Relaxed structures: Mg4Zn3O7

A uniaxial stress strained Mg4Zn3O7 along [1-100]. Positive strain is tensile. Indices refer to the conventional cell of the ordered crystal (R-3m). On the cubic axes of the simpler crystal in which Mg and Zn aren't told apart, [1-100] is of the type <211>. The atoms and the rest of the lattice relaxed, so that the only stress is the imposed one.

Mg4Zn3O7 (R-3m), relaxed in r2SCAN (VASP):
{"group": "R-3m", "cell": {"a": 2.992, "c": 51.344}, "sites": [["Mg", "6c", 0, 0, 0.1431], ["Mg", "6c", 0, 0, 0.4294], ["O", "3b", 0, 0, 0.5], ["O", "6c", 0, 0, 0.0731], ["O", "6c", 0, 0, 0.2137], ["O", "6c", 0, 0, 0.3576], ["Zn", "3a", 0, 0, 0], ["Zn", "6c", 0, 0, 0.2848]]}

Mg4Zn3O7 (R-3m), -1.5% uniaxial strain along [1-100], relaxed in r2SCAN (VASP):
{"group": "C2/m", "cell": {"a": 5.104, "b": 3.005, "c": 17.256, "beta": 95.86}, "sites": [["Mg", "4i", 0.0698, 0.5, 0.7116], ["Mg", "4i", 0.1434, 0, 0.4295], ["O", "2d", 0, 0.5, 0.5], ["O", "4i", 0.0732, 0, 0.2195], ["O", "4i", 0.1412, 0.5, 0.9271], ["O", "4i", 0.2133, 0, 0.641], ["Zn", "2a", 0, 0, 0], ["Zn", "4i", 0.2173, 0.5, 0.1457]]}

Mg4Zn3O7 (R-3m), -1.5% uniaxial strain along [1-100], relaxed in PBEsol (VASP):
{"group": "C2/m", "cell": {"a": 5.113, "b": 3.01, "c": 17.274, "beta": 95.86}, "sites": [["Mg", "4i", 0.0708, 0.5, 0.7121], ["Mg", "4i", 0.143, 0, 0.4293], ["O", "2d", 0, 0.5, 0.5], ["O", "4i", 0.0719, 0, 0.2188], ["O", "4i", 0.1421, 0.5, 0.9273], ["O", "4i", 0.2139, 0, 0.6414], ["Zn", "2a", 0, 0, 0], ["Zn", "4i", 0.2156, 0.5, 0.1453]]}

Mg4Zn3O7 (R-3m), +1.5% uniaxial strain along [1-100], relaxed in r2SCAN (VASP):
{"group": "C2/m", "cell": {"a": 5.259, "b": 2.979, "c": 17.148, "beta": 95.54}, "sites": [["Mg", "4i", 0.0706, 0.5, 0.712], ["Mg", "4i", 0.1432, 0, 0.4294], ["O", "2d", 0, 0.5, 0.5], ["O", "4i", 0.0743, 0, 0.219], ["O", "4i", 0.1427, 0.5, 0.9273], ["O", "4i", 0.2135, 0, 0.6413], ["Zn", "2a", 0, 0, 0], ["Zn", "4i", 0.2145, 0.5, 0.1453]]}

Mg4Zn3O7 (R-3m), +1.5% uniaxial strain along [1-100], relaxed in PBEsol (VASP):
{"group": "C2/m", "cell": {"a": 5.269, "b": 2.985, "c": 17.157, "beta": 95.57}, "sites": [["Mg", "4i", 0.0709, 0.5, 0.7127], ["Mg", "4i", 0.1431, 0, 0.4291], ["O", "2d", 0, 0.5, 0.5], ["O", "4i", 0.074, 0, 0.2182], ["O", "4i", 0.1429, 0.5, 0.9275], ["O", "4i", 0.2137, 0, 0.6417], ["Zn", "2a", 0, 0, 0], ["Zn", "4i", 0.2142, 0.5, 0.1449]]}

Mg4Zn3O7 (R-3m), +3% uniaxial strain along [1-100], relaxed in r2SCAN (VASP):
{"group": "C2/m", "cell": {"a": 5.337, "b": 2.968, "c": 17.094, "beta": 95.18}, "sites": [["Mg", "4i", 0.0693, 0.5, 0.7122], ["Mg", "4i", 0.1437, 0, 0.4293], ["O", "2d", 0, 0.5, 0.5], ["O", "4i", 0.0773, 0, 0.2188], ["O", "4i", 0.1417, 0.5, 0.9274], ["O", "4i", 0.2124, 0, 0.6414], ["Zn", "2a", 0, 0, 0], ["Zn", "4i", 0.2164, 0.5, 0.1451]]}

Mg4Zn3O7 (R-3m), +3% uniaxial strain along [1-100], relaxed in PBEsol (VASP):
{"group": "C2/m", "cell": {"a": 5.347, "b": 2.973, "c": 17.099, "beta": 95.25}, "sites": [["Mg", "4i", 0.071, 0.5, 0.7129], ["Mg", "4i", 0.1432, 0, 0.4291], ["O", "2d", 0, 0.5, 0.5], ["O", "4i", 0.0755, 0, 0.218], ["O", "4i", 0.1432, 0.5, 0.9276], ["O", "4i", 0.2135, 0, 0.6419], ["Zn", "2a", 0, 0, 0], ["Zn", "4i", 0.2132, 0.5, 0.1446]]}

Mg4Zn3O7 (R-3m), +3% uniaxial strain along [1-100], other dimensions held, relaxed in r2SCAN (VASP):
{"group": "C2/m", "cell": {"a": 5.337, "b": 2.991, "c": 17.207, "beta": 95.93}, "sites": [["Mg", "4i", 0.0712, 0.5, 0.7124], ["Mg", "4i", 0.143, 0, 0.4292], ["O", "2d", 0, 0.5, 0.5], ["O", "4i", 0.0738, 0, 0.2185], ["O", "4i", 0.1422, 0.5, 0.9275], ["O", "4i", 0.2138, 0, 0.6415], ["Zn", "2a", 0, 0, 0], ["Zn", "4i", 0.2156, 0.5, 0.145]]}

Mg4Zn3O7 (R-3m), +3% uniaxial strain along [1-100], other dimensions held, relaxed in PBEsol (VASP):
{"group": "C2/m", "cell": {"a": 5.347, "b": 2.997, "c": 17.22, "beta": 95.94}, "sites": [["Mg", "4i", 0.0726, 0.5, 0.713], ["Mg", "4i", 0.1426, 0, 0.429], ["O", "2d", 0, 0.5, 0.5], ["O", "4i", 0.0723, 0, 0.2177], ["O", "4i", 0.1436, 0.5, 0.9277], ["O", "4i", 0.2147, 0, 0.6419], ["Zn", "2a", 0, 0, 0], ["Zn", "4i", 0.2127, 0.5, 0.1445]]}
